Relaxed structures: In2Ga2N3As

In In2Ga2N3As, a fraction x of the Ga atoms was replaced by Al. Every composition used one cell of 8 atoms with 2 of these sites, and the atoms and the lattice relaxed.

In2Ga2N3As (Cm), relaxed in HSE06 (our DFT code):
{"group": "Cm", "cell": {"a": 13.392, "b": 3.438, "c": 6.233, "beta": 117.18}, "sites": [["As", "2a", 0.0791, 0, 0.432], ["Ga", "2a", 0.2785, 0, 0.6064], ["Ga", "2a", 0.4938, 0.5, 0.6898], ["In", "2a", 0.2402, 0.5, 0.072], ["In", "2a", 0.4792, 0, 0.1171], ["N", "2a", 0.0509, 0.5, 0.8736], ["N", "2a", 0.3012, 0, 0.9489], ["N", "2a", 0.3271, 0.5, 0.5103]]}

In2Ga2N3As (Cm), relaxed in LDA (SIESTA):
{"group": "Cm", "cell": {"a": 13.389, "b": 3.398, "c": 6.214, "beta": 117.23}, "sites": [["As", "2a", 0.0801, 0, 0.4349], ["Ga", "2a", 0.2787, 0, 0.6054], ["Ga", "2a", 0.4937, 0.5, 0.6902], ["In", "2a", 0.2403, 0.5, 0.0749], ["In", "2a", 0.4783, 0, 0.1158], ["N", "2a", 0.0508, 0.5, 0.8739], ["N", "2a", 0.3006, 0, 0.9463], ["N", "2a", 0.3274, 0.5, 0.5086]]}

In2AlGaN3As (Cm), relaxed in r2SCAN (our DFT code):
{"group": "Cm", "cell": {"a": 13.334, "b": 3.406, "c": 6.191, "beta": 116.2}, "sites": [["Al", "2a", 0.2833, 0, 0.6124], ["As", "2a", 0.0827, 0, 0.4328], ["Ga", "2a", 0.4931, 0.5, 0.6861], ["In", "2a", 0.2371, 0.5, 0.0675], ["In", "2a", 0.478, 0, 0.1204], ["N", "2a", 0.0489, 0.5, 0.8704], ["N", "2a", 0.3003, 0, 0.9393], ["N", "2a", 0.3266, 0.5, 0.5211]]}

In2AlGaN3As (Cm), relaxed in PBEsol (our DFT code):
{"group": "Cm", "cell": {"a": 13.367, "b": 3.383, "c": 6.179, "beta": 116.33}, "sites": [["Al", "2a", 0.2843, 0, 0.6117], ["As", "2a", 0.0837, 0, 0.4356], ["Ga", "2a", 0.493, 0.5, 0.6866], ["In", "2a", 0.237, 0.5, 0.0694], ["In", "2a", 0.4769, 0, 0.1192], ["N", "2a", 0.0488, 0.5, 0.8716], ["N", "2a", 0.2997, 0, 0.9387], ["N", "2a", 0.3266, 0.5, 0.5172]]}

In2AlGaN3As (Cm), relaxed in HSE06 (our DFT code):
{"group": "Cm", "cell": {"a": 13.353, "b": 3.389, "c": 6.2, "beta": 116.39}, "sites": [["Al", "2a", 0.2836, 0, 0.6127], ["As", "2a", 0.0826, 0, 0.4342], ["Ga", "2a", 0.4926, 0.5, 0.687], ["In", "2a", 0.2371, 0.5, 0.0659], ["In", "2a", 0.4779, 0, 0.1186], ["N", "2a", 0.0493, 0.5, 0.8722], ["N", "2a", 0.3006, 0, 0.94], ["N", "2a", 0.3263, 0.5, 0.5195]]}

In2AlGaN3As (Cm), relaxed in LDA (SIESTA):
{"group": "Cm", "cell": {"a": 13.329, "b": 3.364, "c": 6.157, "beta": 116.43}, "sites": [["Al", "2a", 0.2838, 0, 0.6108], ["As", "2a", 0.0838, 0, 0.4363], ["Ga", "2a", 0.4929, 0.5, 0.6868], ["In", "2a", 0.2375, 0.5, 0.0707], ["In", "2a", 0.477, 0, 0.1189], ["N", "2a", 0.049, 0.5, 0.872], ["N", "2a", 0.2996, 0, 0.938], ["N", "2a", 0.3263, 0.5, 0.5165]]}

In2Al2N3As (Cm), unstable to distortion according to a learned potential, relaxed in r2SCAN (our DFT code):
{"group": "Cm", "cell": {"a": 13.319, "b": 3.377, "c": 6.184, "beta": 116.58}, "sites": [["Al", "2a", 0.2846, 0, 0.6114], ["Al", "2a", 0.4916, 0.5, 0.6915], ["As", "2a", 0.0835, 0, 0.4387], ["In", "2a", 0.2359, 0.5, 0.0635], ["In", "2a", 0.479, 0, 0.1214], ["N", "2a", 0.044, 0.5, 0.8586], ["N", "2a", 0.3004, 0, 0.9389], ["N", "2a", 0.3309, 0.5, 0.526]]}

In2Al2N3As (Cm), unstable to distortion according to a learned potential, relaxed in PBEsol (our DFT code):
{"group": "Cm", "cell": {"a": 13.39, "b": 3.347, "c": 6.181, "beta": 116.82}, "sites": [["Al", "2a", 0.2854, 0, 0.6102], ["Al", "2a", 0.4911, 0.5, 0.6924], ["As", "2a", 0.0847, 0, 0.4432], ["In", "2a", 0.2361, 0.5, 0.0657], ["In", "2a", 0.4777, 0, 0.1194], ["N", "2a", 0.0441, 0.5, 0.8604], ["N", "2a", 0.3001, 0, 0.9375], ["N", "2a", 0.3307, 0.5, 0.5212]]}

In2Al2N3As (Cm), unstable to distortion according to a learned potential, relaxed in HSE06 (our DFT code):
{"group": "Cm", "cell": {"a": 13.333, "b": 3.361, "c": 6.191, "beta": 116.77}, "sites": [["Al", "2a", 0.2849, 0, 0.6118], ["Al", "2a", 0.4911, 0.5, 0.692], ["As", "2a", 0.0835, 0, 0.4403], ["In", "2a", 0.2359, 0.5, 0.0618], ["In", "2a", 0.4788, 0, 0.1199], ["N", "2a", 0.0444, 0.5, 0.8604], ["N", "2a", 0.3007, 0, 0.9395], ["N", "2a", 0.3306, 0.5, 0.5245]]}

In2Al2N3As (Cm), unstable to distortion according to a learned potential, relaxed in LDA (SIESTA):
{"group": "Cm", "cell": {"a": 13.346, "b": 3.325, "c": 6.156, "beta": 116.88}, "sites": [["Al", "2a", 0.2849, 0, 0.6094], ["Al", "2a", 0.4911, 0.5, 0.6922], ["As", "2a", 0.0848, 0, 0.4442], ["In", "2a", 0.2366, 0.5, 0.0676], ["In", "2a", 0.4778, 0, 0.1188], ["N", "2a", 0.0442, 0.5, 0.86], ["N", "2a", 0.3001, 0, 0.9369], ["N", "2a", 0.3306, 0.5, 0.521]]}
